Relaxed structures: TiTa2Ru5Al2

The amount of Fe in TiTa2Ru5Al2 was varied, by putting it in place of one Ru atom (next to 8 Al) in cells of 50, 20 and 10 atoms. In each cell the atoms and the lattice relaxed.

TiTa2Ru5Al2 (P4/mmm), relaxed in PBEsol (our DFT code):
{"group": "P4/mmm", "cell": {"a": 3.076, "c": 15.173}, "sites": [["Al", "2h", 0.5, 0.5, 0.4091], ["Ru", "1b", 0, 0, 0.5], ["Ru", "2g", 0, 0, 0.0999], ["Ru", "2g", 0, 0, 0.3046], ["Ta", "2h", 0.5, 0.5, 0.2071], ["Ti", "1c", 0.5, 0.5, 0]]}

TiTa2Ru5Al2 (P4/mmm), relaxed in LDA (VASP):
{"group": "P4/mmm", "cell": {"a": 3.057, "c": 15.089}, "sites": [["Al", "2h", 0.5, 0.5, 0.4091], ["Ru", "1b", 0, 0, 0.5], ["Ru", "2g", 0, 0, 0.0993], ["Ru", "2g", 0, 0, 0.305], ["Ta", "2h", 0.5, 0.5, 0.2069], ["Ti", "1c", 0.5, 0.5, 0]]}

TiTa2Ru5Al2 (P4/mmm), relaxed in r2SCAN+rVV10 (VASP):
{"group": "P4/mmm", "cell": {"a": 3.089, "c": 15.225}, "sites": [["Al", "2h", 0.5, 0.5, 0.4098], ["Ru", "1b", 0, 0, 0.5], ["Ru", "2g", 0, 0, 0.1004], ["Ru", "2g", 0, 0, 0.3048], ["Ta", "2h", 0.5, 0.5, 0.2077], ["Ti", "1c", 0.5, 0.5, 0]]}

TiTa2Ru5Al2 (P4/mmm), relaxed in HSE06 (our DFT code):
{"group": "P4/mmm", "cell": {"a": 3.083, "c": 15.194}, "sites": [["Al", "2h", 0.5, 0.5, 0.4106], ["Ru", "1b", 0, 0, 0.5], ["Ru", "2g", 0, 0, 0.1003], ["Ru", "2g", 0, 0, 0.3036], ["Ta", "2h", 0.5, 0.5, 0.2082], ["Ti", "1c", 0.5, 0.5, 0]]}

Fe substituting for Ru (next to 8 Al) in TiTa2Ru5Al2 (P4/mmm), 4% Fe, relaxed in r2SCAN (our DFT code):
{"group": "P4/m", "cell": {"a": 6.897, "c": 15.228}, "sites": [["Al", "2h", 0.5, 0.5, 0.4096], ["Al", "8l", 0.0988, 0.2955, 0.4105], ["Fe", "1b", 0, 0, 0.5], ["Ru", "2g", 0, 0, 0.1008], ["Ru", "2g", 0, 0, 0.3065], ["Ru", "4k", 0.1991, 0.6006, 0.5], ["Ru", "8l", 0.1996, 0.6002, 0.3053], ["Ru", "8l", 0.2, 0.5999, 0.1007], ["Ta", "2h", 0.5, 0.5, 0.2081], ["Ta", "8l", 0.1001, 0.3001, 0.208], ["Ti", "1c", 0.5, 0.5, 0], ["Ti", "4j", 0.1, 0.3, 0]]}

Fe substituting for Ru (next to 8 Al) in TiTa2Ru5Al2 (P4/mmm), 4% Fe, relaxed in PBEsol (our DFT code):
{"group": "P4/m", "cell": {"a": 6.866, "c": 15.157}, "sites": [["Al", "2h", 0.5, 0.5, 0.409], ["Al", "8l", 0.0989, 0.2958, 0.41], ["Fe", "1b", 0, 0, 0.5], ["Ru", "2g", 0, 0, 0.1002], ["Ru", "2g", 0, 0, 0.3066], ["Ru", "4k", 0.1992, 0.6003, 0.5], ["Ru", "8l", 0.1996, 0.6001, 0.3055], ["Ru", "8l", 0.2, 0.6, 0.1001], ["Ta", "2h", 0.5, 0.5, 0.2074], ["Ta", "8l", 0.1001, 0.3001, 0.2073], ["Ti", "1c", 0.5, 0.5, 0], ["Ti", "4j", 0.1, 0.3, 0]]}

Fe substituting for Ru (next to 8 Al) in TiTa2Ru5Al2 (P4/mmm), 4% Fe, relaxed in HSE06 (our DFT code):
{"group": "P4/m", "cell": {"a": 6.88, "c": 15.182}, "sites": [["Al", "2h", 0.5, 0.5, 0.41], ["Al", "8l", 0.0988, 0.2957, 0.4108], ["Fe", "1b", 0, 0, 0.5], ["Ru", "2g", 0, 0, 0.1005], ["Ru", "2g", 0, 0, 0.3052], ["Ru", "4k", 0.1988, 0.6012, 0.5], ["Ru", "8l", 0.1997, 0.6004, 0.3044], ["Ru", "8l", 0.2, 0.6, 0.1005], ["Ta", "2h", 0.5, 0.5, 0.2083], ["Ta", "8l", 0.1002, 0.3001, 0.2082], ["Ti", "1c", 0.5, 0.5, 0], ["Ti", "4j", 0.1, 0.3, 0]]}

Fe substituting for Ru (next to 8 Al) in TiTa2Ru5Al2 (P4/mmm), 10% Fe, relaxed in r2SCAN (our DFT code):
{"group": "I4/mmm", "cell": {"a": 4.357, "c": 30.378}, "sites": [["Al", "8g", 0, 0.5, 0.0441], ["Fe", "2a", 0, 0, 0], ["Ru", "2b", 0, 0, 0.5], ["Ru", "4e", 0, 0, 0.0963], ["Ru", "4e", 0, 0, 0.1995], ["Ru", "4e", 0, 0, 0.3005], ["Ru", "4e", 0, 0, 0.403], ["Ta", "8g", 0, 0.5, 0.1455], ["Ti", "4d", 0, 0.5, 0.25]]}

Fe substituting for Ru (next to 8 Al) in TiTa2Ru5Al2 (P4/mmm), 10% Fe, relaxed in PBEsol (our DFT code):
{"group": "I4/mmm", "cell": {"a": 4.334, "c": 30.257}, "sites": [["Al", "8g", 0, 0.5, 0.0445], ["Fe", "2a", 0, 0, 0], ["Ru", "2b", 0, 0, 0.5], ["Ru", "4e", 0, 0, 0.0961], ["Ru", "4e", 0, 0, 0.1998], ["Ru", "4e", 0, 0, 0.3001], ["Ru", "4e", 0, 0, 0.4032], ["Ta", "8g", 0, 0.5, 0.1459], ["Ti", "4d", 0, 0.5, 0.25]]}

Fe substituting for Ru (next to 8 Al) in TiTa2Ru5Al2 (P4/mmm), 10% Fe, relaxed in HSE06 (our DFT code):
{"group": "I4/mmm", "cell": {"a": 4.349, "c": 30.291}, "sites": [["Al", "8g", 0, 0.5, 0.0438], ["Fe", "2a", 0, 0, 0], ["Ru", "2b", 0, 0, 0.5], ["Ru", "4e", 0, 0, 0.0972], ["Ru", "4e", 0, 0, 0.1997], ["Ru", "4e", 0, 0, 0.3004], ["Ru", "4e", 0, 0, 0.4024], ["Ta", "8g", 0, 0.5, 0.1452], ["Ti", "4d", 0, 0.5, 0.25]]}

Fe substituting for Ru (next to 8 Al) in TiTa2Ru5Al2 (P4/mmm), 20% Fe, relaxed in r2SCAN (our DFT code):
10
Lattice="3.0724 0 0 0 3.0724 0 0 0 15.1001" pbc="T T T"
Ti 1.536 1.536 0
Ru 0 0 1.536
Ta 1.536 1.536 3.177
Ru 0 0 4.671
Al 1.536 1.536 6.249
Fe 0 0 7.55
Al 1.536 1.536 8.851
Ru 0 0 10.43
Ta 1.536 1.536 11.923
Ru 0 0 13.564

Fe substituting for Ru (next to 8 Al) in TiTa2Ru5Al2 (P4/mmm), 20% Fe, relaxed in PBEsol (our DFT code):
10
Lattice="3.0586 0 0 0 3.0586 0 0 0 15.0238" pbc="T T T"
Ti 1.529 1.529 0
Ru 0 0 1.519
Ta 1.529 1.529 3.152
Ru 0 0 4.654
Al 1.529 1.529 6.209
Fe 0 0 7.512
Al 1.529 1.529 8.815
Ru 0 0 10.37
Ta 1.529 1.529 11.871
Ru 0 0 13.505

Fe substituting for Ru (next to 8 Al) in TiTa2Ru5Al2 (P4/mmm), 20% Fe, relaxed in LDA (VASP):
10
Lattice="3.0386 0 0 0 3.0386 0 0 0 14.9373" pbc="T T T"
Ti 1.519 1.519 0
Ru 0 0 1.503
Ta 1.519 1.519 3.135
Ru 0 0 4.637
Al 1.519 1.519 6.178
Fe 0 0 7.469
Al 1.519 1.519 8.759
Ru 0 0 10.3
Ta 1.519 1.519 11.802
Ru 0 0 13.434

Fe substituting for Ru (next to 8 Al) in TiTa2Ru5Al2 (P4/mmm), 20% Fe, relaxed in r2SCAN+rVV10 (VASP):
10
Lattice="3.0697 0 0 0 3.0697 0 0 0 15.0884" pbc="T T T"
Ti 1.535 1.535 0
Ru 0 0 1.534
Ta 1.535 1.535 3.175
Ru 0 0 4.674
Al 1.535 1.535 6.247
Fe 0 0 7.544
Al 1.535 1.535 8.841
Ru 0 0 10.415
Ta 1.535 1.535 11.913
Ru 0 0 13.554

Fe substituting for Ru (next to 8 Al) in TiTa2Ru5Al2 (P4/mmm), 20% Fe, relaxed in HSE06 (our DFT code):
10
Lattice="3.062 0 0 0 3.062 0 0 0 15.0852" pbc="T T T"
Ti 1.531 1.531 0
Ru 0 0 1.53
Ta 1.531 1.531 3.172
Ru 0 0 4.645
Al 1.531 1.531 6.249
Fe 0 0 7.543
Al 1.531 1.531 8.836
Ru 0 0 10.44
Ta 1.531 1.531 11.913
Ru 0 0 13.556
